Monoclinic CoSbO4 from first principles

This crystal was modelled from IrBiO4 (C2/c) by replacing Bi by Sb, then replacing Ir by Co.

How was it computed?
r2SCAN: meta-GGA DFT (VASP), gave the structure
PBEsol: plane-wave DFT (VASP), relaxed for itself
PET-OMat-S: machine-learned potential, relaxed for itself

Computing times, on virtual CPUs of a shared Intel Xeon server
Method | k-points | One run
r2SCAN (VASP) | 7×7×6 | not given
PBEsol (VASP) | 7×7×6 | not given
TM (VASP) | 7×7×6 | not given
PET-OMat-S | n/a | under 1 s on 1 CPU
PBEsol+DMFT (w2dynamics) | 8×6×8 | 16 min on 8 CPUs
One run is the wall time to compute the 12-atom cell from scratch, at fixed geometry with those k-points, plus any analysis of its bands, orbitals and charges, which differs between methods. DMFT's k-points and times are for primitive cells, which can have fewer atoms, and one run covers its bands and all the iterations of its loop.

The cell's proportions changed by 29% as it relaxed. Spin-orbit coupling is left out of the properties listed below, though the crystal holds Sb. The spins were started parallel, and another order may lie lower. A review of the runs doubts the band gap from PBEsol+DMFT (w2dynamics), as the run may have ended in a false, metastable or unconverged electronic or spin state.

Where are the atoms?
data_CoSbO4
_symmetry_space_group_name_H-M 'C2/c'
_symmetry_Int_Tables_number 15
_cell_length_a 10.31
_cell_length_b 5.239
_cell_length_c 5.42
_cell_angle_alpha 90
_cell_angle_beta 91.01
_cell_angle_gamma 90
loop_
_atom_site_label
_atom_site_fract_x
_atom_site_fract_y
_atom_site_fract_z
O1 0.0905 0.3791 0.0812
O2 0.3396 0.3768 0.2705
Co1 0.25 0.25 0
Sb1 0 0.6734 0.25

What does the calculation predict?
Band gap (eV): r2SCAN gives 1.17, PBEsol gives 0.00
Formation energy (eV/atom): r2SCAN gives −1.242, PBEsol gives −1.087
Spin moment per atom (μB): r2SCAN gives 0.33, PBEsol gives 0.33
Volume per atom (Å³): r2SCAN gives 12.20, PBEsol gives 11.89, PET-OMat-S gives 13.44
Bulk modulus (GPa): PET-OMat-S gives 46

In r2SCAN the valence edge is mainly Co d and O p; the conduction edge is mainly Co d and O p. Dynamical mean-field theory (PBEsol+DMFT in w2dynamics; U = 8.1 eV and J = 0.88 eV on Co d; a static U of 8 eV on O p and 2 eV on Sb p) describes the paramagnet at 600 K. Such results depend on U and J, and a gap is typically 0.6 eV off. The paramagnet is an insulator, whose states are 72% Co d just below the gap and 58% just above. It has a gap of about 1.3 eV and unscreened d moments of up to 2.1 μB.

What is known of its stability?
At 0 K, PET-OMat-S finds no imaginary vibration at the zone centre.